Relaxed structures: Ga8AsSb7

One point defect at a time was put into Ga8AsSb7: Ga vacancy (site 2 of 5); Sb vacancy (site 2 of 4); As interstitial. The perfect cell has 32 atoms. Its lattice was held, and the atoms relaxed.

Ga8AsSb7 (Amm2), relaxed in r2SCAN:
{"group": "Amm2", "cell": {"a": 4.303, "b": 17.179, "c": 12.128}, "sites": [["As", "2b", 0.5, 0, 0.6258], ["Ga", "2a", 0, 0, 0.2504], ["Ga", "2a", 0, 0, 0.7375], ["Ga", "4d", 0, 0.2472, 0.2518], ["Ga", "4e", 0.5, 0.1185, 0.508], ["Ga", "4e", 0.5, 0.1247, 0.9961], ["Sb", "2b", 0.5, 0, 0.1242], ["Sb", "4d", 0, 0.1226, 0.3807], ["Sb", "4d", 0, 0.1238, 0.8694], ["Sb", "4e", 0.5, 0.2499, 0.125]]}

Ga8AsSb7 (Amm2), relaxed in PBEsol:
{"group": "Amm2", "cell": {"a": 4.29, "b": 17.135, "c": 12.091}, "sites": [["As", "2b", 0.5, 0, 0.626], ["Ga", "2a", 0, 0, 0.2504], ["Ga", "2a", 0, 0, 0.7372], ["Ga", "4d", 0, 0.2471, 0.2519], ["Ga", "4e", 0.5, 0.1185, 0.5082], ["Ga", "4e", 0.5, 0.1248, 0.9961], ["Sb", "2b", 0.5, 0, 0.1241], ["Sb", "4d", 0, 0.1226, 0.3808], ["Sb", "4d", 0, 0.1237, 0.8692], ["Sb", "4e", 0.5, 0.2499, 0.1249]]}

Ga8AsSb7 (Amm2), relaxed in HSE06:
{"group": "Amm2", "cell": {"a": 4.307, "b": 17.204, "c": 12.152}, "sites": [["As", "2b", 0.5, 0, 0.6257], ["Ga", "2a", 0, 0, 0.2504], ["Ga", "2a", 0, 0, 0.7379], ["Ga", "4d", 0, 0.2472, 0.2518], ["Ga", "4e", 0.5, 0.1186, 0.5078], ["Ga", "4e", 0.5, 0.1247, 0.9963], ["Sb", "2b", 0.5, 0, 0.1241], ["Sb", "4d", 0, 0.1227, 0.3805], ["Sb", "4d", 0, 0.1239, 0.8695], ["Sb", "4e", 0.5, 0.25, 0.125]]}

Ga8AsSb7 (Amm2), relaxed in HSEsol:
{"group": "Amm2", "cell": {"a": 4.264, "b": 17.028, "c": 12.022}, "sites": [["As", "2b", 0.5, 0, 0.6259], ["Ga", "2a", 0, 0, 0.2503], ["Ga", "2a", 0, 0, 0.7376], ["Ga", "4d", 0, 0.2471, 0.2518], ["Ga", "4e", 0.5, 0.1186, 0.508], ["Ga", "4e", 0.5, 0.1247, 0.9961], ["Sb", "2b", 0.5, 0, 0.1241], ["Sb", "4d", 0, 0.1226, 0.3807], ["Sb", "4d", 0, 0.1238, 0.8693], ["Sb", "4e", 0.5, 0.2499, 0.1249]]}

A neutral Ga vacancy (site 2 of 5) in Ga8AsSb7 (Amm2), 32-atom cell, relaxed in r2SCAN:
31
Lattice="-8.6064 0 0 4.3032 -8.5897 6.0641 -4.3032 8.5897 6.0641" pbc="T T T"
Sb -8.607 2.136 1.599
Sb -4.303 2.136 1.599
Ga -4.291 -0.07 3.126
Ga -0.012 -0.07 3.126
Ga -8.539 4.351 3.081
Ga -4.371 4.351 3.081
Sb -6.455 -4.274 4.483
Sb -2.152 -4.291 4.529
As -6.455 -0.022 4.497
As -2.152 -0.004 4.522
Sb -10.758 4.313 4.555
Sb -6.455 4.475 4.737
Ga -6.455 2.044 5.926
Ga -6.455 -2.034 5.975
Ga -2.152 -2.031 5.966
Ga -2.152 2.034 5.96
Ga 2.152 -6.458 6.075
Ga -2.152 -6.445 6.11
Ga -10.758 6.443 6.187
Sb -8.398 6.483 7.448
Sb -4.511 6.483 7.448
Sb -4.298 -2.108 7.538
Sb -0.005 -2.108 7.538
Sb -8.607 2.096 7.527
Sb -4.302 2.096 7.527
Ga -8.585 4.32 8.992
Ga -4.325 4.32 8.992
Ga -4.236 -0.01 9.169
Ga -0.067 -0.01 9.169
Sb -6.455 -0.02 10.631
Sb -2.152 -0.211 10.824

A neutral Ga vacancy (site 2 of 5) in Ga8AsSb7 (Amm2), 32-atom cell, relaxed in PBEsol:
31
Lattice="-8.5802 0 0 4.2901 -8.5673 6.0453 -4.2901 8.5673 6.0453" pbc="T T T"
Sb -8.585 2.136 1.599
Sb -4.286 2.136 1.599
Ga -4.273 -0.085 3.099
Ga -0.017 -0.085 3.099
Ga -8.494 4.345 3.087
Ga -4.376 4.345 3.087
Sb -6.435 -4.261 4.456
Sb -2.145 -4.28 4.51
As -6.435 -0.022 4.464
As -2.145 -0.005 4.498
Sb -10.725 4.31 4.546
Sb -6.435 4.529 4.782
Ga -2.145 -2.026 5.944
Ga -6.435 2.046 5.895
Ga -2.145 2.028 5.935
Ga 2.145 -6.45 6.042
Ga -6.435 -2.027 5.954
Ga -2.145 -6.43 6.09
Ga -10.725 6.423 6.2
Sb -8.307 6.469 7.374
Sb -4.564 6.469 7.374
Sb -4.284 -2.102 7.52
Sb -0.006 -2.102 7.52
Sb -8.579 2.086 7.507
Sb -4.291 2.086 7.507
Ga -8.555 4.324 8.947
Ga -4.315 4.324 8.947
Ga -4.203 -0.012 9.157
Ga -0.087 -0.012 9.157
Sb -6.435 -0.031 10.604
Sb -2.145 -0.286 10.853

A neutral Ga vacancy (site 2 of 5) in Ga8AsSb7 (Amm2), 32-atom cell, relaxed in HSE06:
31
Lattice="-8.6135 0 0 4.3068 -8.602 6.076 -4.3068 8.602 6.076" pbc="T T T"
Sb -8.609 2.147 1.595
Sb -4.311 2.147 1.595
Ga -4.285 -0.062 3.125
Ga -0.022 -0.062 3.125
Ga -8.555 4.364 3.095
Ga -4.365 4.364 3.095
Sb -6.46 -4.274 4.48
Sb -2.153 -4.3 4.537
As -6.46 -0.022 4.497
As -2.153 -0.004 4.533
Sb -10.767 4.317 4.564
Sb -6.46 4.495 4.747
Ga -6.46 -2.035 5.989
Ga -2.153 -2.04 5.976
Ga -6.46 2.05 5.965
Ga -2.153 2.042 5.983
Ga -2.153 -6.461 6.123
Ga 2.153 -6.462 6.098
Ga -10.767 6.45 6.184
Sb -8.62 2.092 7.542
Sb -4.301 2.092 7.542
Sb -8.395 6.488 7.452
Sb -4.525 6.488 7.452
Sb -4.299 -2.113 7.553
Sb -0.008 -2.113 7.553
Ga -8.584 4.324 9.009
Ga -4.336 4.324 9.009
Ga -4.243 -0.017 9.195
Ga -0.064 -0.017 9.195
Sb -6.46 -0.022 10.649
Sb -2.153 -0.228 10.851

A neutral Sb vacancy (site 2 of 4) in Ga8AsSb7 (Amm2), 32-atom cell, relaxed in r2SCAN:
31
Lattice="-8.6064 0 0 4.3032 -8.5897 6.0641 -4.3032 8.5897 6.0641" pbc="T T T"
Sb -4.303 -2.187 1.567
Sb -4.303 2.123 1.555
Ga -4.303 -4.328 3.08
Ga -4.303 -0.039 3.112
Ga -8.606 0.382 3.348
Sb -1.99 -4.259 4.347
Sb 1.99 -4.259 4.347
As -6.446 -0.038 4.533
As -2.161 -0.038 4.533
Sb -6.436 4.277 4.599
Sb -2.171 4.277 4.599
Ga -6.493 -2.122 5.938
Ga -2.113 -2.122 5.938
Ga -2.081 -6.428 5.983
Ga 2.081 -6.428 5.983
Ga -6.45 1.997 5.999
Ga -2.157 1.997 5.999
Ga -11.021 6.248 6.438
Ga -6.192 6.248 6.438
Sb -4.303 -6.338 7.508
Sb -4.303 -2.074 7.477
Sb 0 -2.122 7.54
Sb -8.606 2.097 7.556
Sb -4.303 2.143 7.562
Ga -4.303 4.794 8.368
Ga 0 -4.284 9.089
Ga -4.303 -4.182 9.122
Ga 0 -0.016 9.144
Ga -4.303 -0.043 9.232
Sb -6.514 -0.165 10.765
Sb -2.092 -0.165 10.765

A neutral Sb vacancy (site 2 of 4) in Ga8AsSb7 (Amm2), 32-atom cell, relaxed in PBEsol:
31
Lattice="-8.5802 0 0 4.2901 -8.5673 6.0453 -4.2901 8.5673 6.0453" pbc="T T T"
Sb -4.29 2.112 1.553
Ga -4.29 -4.306 3.069
Ga -4.29 -0.056 3.098
Ga -8.58 0.383 3.32
Sb -1.959 -4.252 4.312
Sb 1.959 -4.252 4.312
As -6.422 -0.044 4.514
As -2.158 -0.044 4.514
Sb -6.412 4.275 4.598
Sb -2.168 4.275 4.598
Ga -6.479 -2.126 5.913
Ga -2.101 -2.126 5.913
Ga -2.07 -6.412 5.953
Ga 2.07 -6.412 5.953
Ga -6.427 1.987 5.976
Ga -2.153 1.987 5.976
Ga -11.043 6.221 6.468
Ga -6.118 6.221 6.468
Sb -4.29 -2.063 7.445
Sb -4.29 -6.298 7.473
Sb 0 -2.114 7.52
Sb -8.58 2.098 7.535
Sb -4.29 2.152 7.556
Sb -8.58 6.383 7.577
Ga -4.29 4.826 8.294
Ga 0 -4.274 9.062
Ga -4.29 -4.158 9.105
Ga 0 -0.01 9.121
Ga -4.29 -0.042 9.218
Sb -6.5 -0.189 10.75
Sb -2.08 -0.189 10.75

A neutral Sb vacancy (site 2 of 4) in Ga8AsSb7 (Amm2), 32-atom cell, relaxed in HSE06:
31
Lattice="-8.6135 0 0 4.3068 -8.602 6.076 -4.3068 8.602 6.076" pbc="T T T"
Sb -4.307 -2.184 1.581
Sb -4.307 2.13 1.559
Ga -4.307 -4.343 3.081
Ga -4.307 -0.027 3.121
Ga -8.614 0.392 3.37
Sb -2.008 -4.271 4.378
Sb 2.008 -4.271 4.378
As -6.446 -0.036 4.548
As -2.167 -0.036 4.548
Sb -6.442 4.279 4.6
Sb -2.171 4.279 4.6
Ga -2.085 -6.443 6.003
Ga 2.085 -6.443 6.003
Ga -6.493 -2.125 5.957
Ga -2.121 -2.125 5.957
Ga -6.449 2.006 6.012
Ga -2.164 2.006 6.012
Ga -10.999 6.288 6.398
Ga -6.229 6.288 6.398
Sb -4.307 -6.367 7.524
Sb -4.307 -2.086 7.498
Sb 0 -2.126 7.551
Sb -8.614 2.102 7.563
Sb -4.307 2.138 7.577
Ga -4.307 4.732 8.491
Ga 0 -4.284 9.105
Ga -4.307 -4.204 9.13
Ga 0 -0.014 9.148
Ga -4.307 -0.047 9.23
Sb -6.512 -0.142 10.761
Sb -2.102 -0.142 10.761

A neutral As interstitial in Ga8AsSb7 (Amm2), 32-atom cell, spin-polarized, relaxed in r2SCAN:
33
Lattice="-8.6064 0 0 4.3032 -8.5897 6.0641 -4.3032 8.5897 6.0641" pbc="T T T"
Sb -4.311 -2.12 1.592
Sb -4.311 2.106 1.592
As -6.803 -0.007 2.851
Ga -0.523 -0.007 2.899
Ga -0.07 -4.238 3.016
Ga -8.677 4.223 3.016
Ga -4.004 -0.007 3.251
Sb -6.498 -4.181 4.456
Sb -6.498 4.167 4.456
Sb -2.169 -4.32 4.603
Sb -2.169 4.305 4.603
As -2.064 -0.007 4.715
As -5.818 -0.007 4.996
Ga 1.97 -6.353 5.919
Ga -6.637 6.338 5.919
Ga -2.123 -2.105 6.046
Ga -2.123 2.09 6.046
Ga -6.379 -2.128 6.107
Ga -6.379 2.113 6.107
Ga -2.224 -6.483 6.186
Ga -10.83 6.468 6.186
Sb -4.553 -6.416 7.466
Sb -4.553 6.402 7.466
Sb -4.25 -2.18 7.625
Sb 0.031 -2.122 7.566
Sb -8.576 2.108 7.566
Sb -4.25 2.166 7.625
Ga 0.019 -4.282 9.087
Ga -4.343 -0.007 9.102
Ga -0.012 -0.007 9.132
Ga -8.588 4.268 9.087
Sb -2.202 -0.007 10.59
Sb -6.474 -0.007 10.663

A neutral As interstitial in Ga8AsSb7 (Amm2), 32-atom cell, spin-polarized, relaxed in PBEsol (doubtful):
33
Lattice="-8.5802 0 0 4.2901 -8.5673 6.0453 -4.2901 8.5673 6.0453" pbc="T T T"
Sb -4.292 -2.101 1.613
Sb -4.292 2.087 1.613
As -6.75 -0.007 2.7
Ga -0.498 -0.007 2.93
Ga -0.09 -4.24 3
Ga -8.67 4.226 3
Ga -3.926 -0.007 3.272
Sb -6.479 -4.182 4.409
Sb -6.479 4.168 4.409
Sb -2.156 -4.324 4.62
Sb -10.736 4.309 4.62
As -2.016 -0.007 4.759
As -5.812 -0.007 4.897
Ga 1.943 -6.338 5.887
Ga -6.638 6.324 5.887
Ga -6.377 -2.118 6.034
Ga -6.377 2.104 6.034
Ga -2.115 -2.115 6.057
Ga -2.115 2.101 6.057
Ga -2.225 -6.478 6.216
Ga -10.805 6.463 6.216
Sb -4.57 -6.408 7.457
Sb 0.047 -2.116 7.547
Sb -8.533 2.102 7.547
Sb -4.57 6.394 7.457
Sb -4.268 -2.166 7.582
Sb -4.268 2.152 7.582
Ga 0.044 -4.267 9.067
Ga -4.347 -0.007 9.071
Ga 0.002 -0.007 9.114
Ga -8.536 4.253 9.067
Sb -2.2 -0.007 10.541
Sb -6.451 -0.007 10.66

A neutral As interstitial in Ga8AsSb7 (Amm2), 32-atom cell, spin-polarized, relaxed in HSE06:
33
Lattice="-8.6135 0 0 4.3068 -8.602 6.076 -4.3068 8.602 6.076" pbc="T T T"
Sb -4.311 -2.12 1.603
Sb -4.311 2.106 1.603
As -6.811 -0.007 2.831
Ga -0.529 -0.007 2.903
Ga -0.075 -4.248 3.019
Ga -8.688 4.234 3.019
Ga -3.994 -0.007 3.265
Sb -6.505 -4.195 4.462
Sb -6.505 4.181 4.462
Sb -2.169 -4.331 4.618
Sb -2.169 4.316 4.618
As -2.058 -0.007 4.735
As -5.829 -0.007 4.979
Ga 1.971 -6.365 5.932
Ga -6.642 6.351 5.932
Ga -6.387 -2.132 6.106
Ga -2.124 -2.114 6.063
Ga -6.387 2.118 6.106
Ga -2.124 2.1 6.063
Ga -2.224 -6.497 6.208
Ga -10.838 6.483 6.208
Sb -4.56 -6.425 7.484
Sb -4.56 6.411 7.484
Sb -4.26 -2.18 7.634
Sb 0.034 -2.126 7.584
Sb -8.579 2.112 7.584
Sb -4.26 2.166 7.634
Ga 0.023 -4.289 9.108
Ga -4.349 -0.007 9.119
Ga -8.59 4.274 9.108
Ga -0.009 -0.007 9.152
Sb -2.206 -0.007 10.61
Sb -6.478 -0.007 10.689

A neutral As interstitial in Ga8AsSb7 (Amm2), 32-atom cell, spin-polarized, relaxed in HSEsol:
33
Lattice="-8.5287 0 0 4.2643 -8.5142 6.011 -4.2643 8.5142 6.011" pbc="T T T"
Sb -4.265 -2.097 1.592
Sb -4.265 2.083 1.592
As -6.74 -0.007 2.775
Ga -0.527 -0.007 2.87
Ga -0.08 -4.204 2.985
Ga -8.608 4.19 2.985
Ga -3.942 -0.007 3.237
Sb -6.443 -4.148 4.405
Sb -6.443 4.134 4.405
Sb -2.145 -4.289 4.577
Sb -2.145 4.275 4.577
As -2.026 -0.007 4.697
As -5.772 -0.007 4.918
Ga 1.943 -6.298 5.859
Ga -6.586 6.284 5.859
Ga -6.327 -2.109 6.034
Ga -2.101 -2.092 6.005
Ga -6.327 2.095 6.034
Ga -2.101 2.078 6.005
Ga -2.201 -6.432 6.154
Ga -10.73 6.417 6.154
Sb -4.524 -6.36 7.399
Sb -4.524 6.345 7.399
Sb 0.038 -2.103 7.505
Sb -8.491 2.089 7.505
Sb -4.221 -2.158 7.55
Sb -4.221 2.144 7.55
Ga 0.029 -4.243 9.014
Ga -4.312 -0.007 9.019
Ga -8.5 4.228 9.014
Ga -0.005 -0.007 9.06
Sb -2.186 -0.007 10.491
Sb -6.412 -0.007 10.583
